Relaxed structures: ZnGa2S4

In ZnGa2S4, every S atom was replaced by Se or Te. Each began in the structure of ZnGa2S4, and the atoms and the lattice relaxed within its symmetry.

ZnGa2Se4 (I-4), relaxed in PBEsol (VASP):
{"group": "I-4", "cell": {"a": 5.505, "c": 10.866}, "sites": [["Ga", "2a", 0, 0, 0], ["Ga", "2c", 0, 0.5, 0.25], ["Se", "8g", 0.231, 0.764, 0.3845], ["Zn", "2d", 0, 0.5, 0.75]]}

ZnGa2Te4 (I-4), relaxed in PBEsol (VASP):
{"group": "I-4", "cell": {"a": 5.93, "c": 11.782}, "sites": [["Ga", "2a", 0, 0, 0], ["Ga", "2c", 0, 0.5, 0.25], ["Te", "8g", 0.229, 0.7697, 0.385], ["Zn", "2d", 0, 0.5, 0.75]]}

ZnGa2Se4 (I-4), held on the lattice of ZnGa2S4, relaxed in PBEsol (VASP):
{"group": "I-4", "cell": {"a": 5.254, "c": 10.323}, "sites": [["Ga", "2a", 0, 0, 0], ["Ga", "2c", 0, 0.5, 0.25], ["Se", "8g", 0.2182, 0.779, 0.3901], ["Zn", "2d", 0, 0.5, 0.75]]}

ZnGa2Se4 (I-4), held on the lattice of ZnGa2S4, relaxed in PBE (ABINIT):
{"group": "I-4", "cell": {"a": 5.37, "c": 10.511}, "sites": [["Ga", "2a", 0, 0, 0], ["Ga", "2c", 0, 0.5, 0.25], ["Se", "8g", 0.222, 0.7742, 0.3886], ["Zn", "2d", 0, 0.5, 0.75]]}
